Relaxed structures: V3Si

In V3Si, one Si atom in 8 was replaced by Be or Mo. All runs used one cell of 32 atoms, in which the atoms and the lattice relaxed.

V3Si (Pm-3n), relaxed in rMS-RPBEl (VASP):
{"group": "Pm-3n", "cell": {"a": 4.695}, "sites": [["Si", "2a", 0, 0, 0], ["V", "6d", 0, 0.25, 0.5]]}

Be substituting for Si in V3Si (Pm-3n), 1 in 8, relaxed in r2SCAN (VASP):
{"group": "Im-3", "cell": {"a": 9.348}, "sites": [["Be", "2a", 0, 0, 0], ["Si", "6b", 0, 0, 0.5], ["Si", "8c", 0.25, 0.25, 0.25], ["V", "24g", 0, 0.1232, 0.2497], ["V", "24g", 0, 0.3733, 0.2498]]}

Be substituting for Si in V3Si (Pm-3n), 1 in 8, relaxed in PBEsol (GPAW):
{"group": "Im-3", "cell": {"a": 9.309}, "sites": [["Be", "2a", 0, 0, 0], ["Si", "6b", 0, 0, 0.5], ["Si", "8c", 0.25, 0.25, 0.25], ["V", "24g", 0, 0.1234, 0.249], ["V", "24g", 0, 0.3735, 0.2498]]}

Be substituting for Si in V3Si (Pm-3n), 1 in 8, relaxed in rMS-RPBEl (VASP):
{"group": "Im-3", "cell": {"a": 9.377}, "sites": [["Be", "2a", 0, 0, 0], ["Si", "6b", 0, 0, 0.5], ["Si", "8c", 0.25, 0.25, 0.25], ["V", "24g", 0, 0.1231, 0.2498], ["V", "24g", 0, 0.3731, 0.2498]]}

Mo substituting for Si in V3Si (Pm-3n), 1 in 8, relaxed in r2SCAN (VASP):
{"group": "Im-3", "cell": {"a": 9.392}, "sites": [["Mo", "2a", 0, 0, 0], ["Si", "6b", 0, 0, 0.5], ["Si", "8c", 0.25, 0.25, 0.25], ["V", "24g", 0, 0.1254, 0.2547], ["V", "24g", 0, 0.3759, 0.248]]}

Mo substituting for Si in V3Si (Pm-3n), 1 in 8, relaxed in PBEsol (GPAW):
{"group": "Im-3", "cell": {"a": 9.353}, "sites": [["Mo", "2a", 0, 0, 0], ["Si", "6b", 0, 0, 0.5], ["Si", "8c", 0.25, 0.25, 0.25], ["V", "24g", 0, 0.1258, 0.2539], ["V", "24g", 0, 0.3754, 0.2483]]}

Mo substituting for Si in V3Si (Pm-3n), 1 in 8, relaxed in rMS-RPBEl (VASP):
{"group": "Im-3", "cell": {"a": 9.418}, "sites": [["Mo", "2a", 0, 0, 0], ["Si", "6b", 0, 0, 0.5], ["Si", "8c", 0.25, 0.25, 0.25], ["V", "24g", 0, 0.1251, 0.2546], ["V", "24g", 0, 0.3757, 0.2488]]}
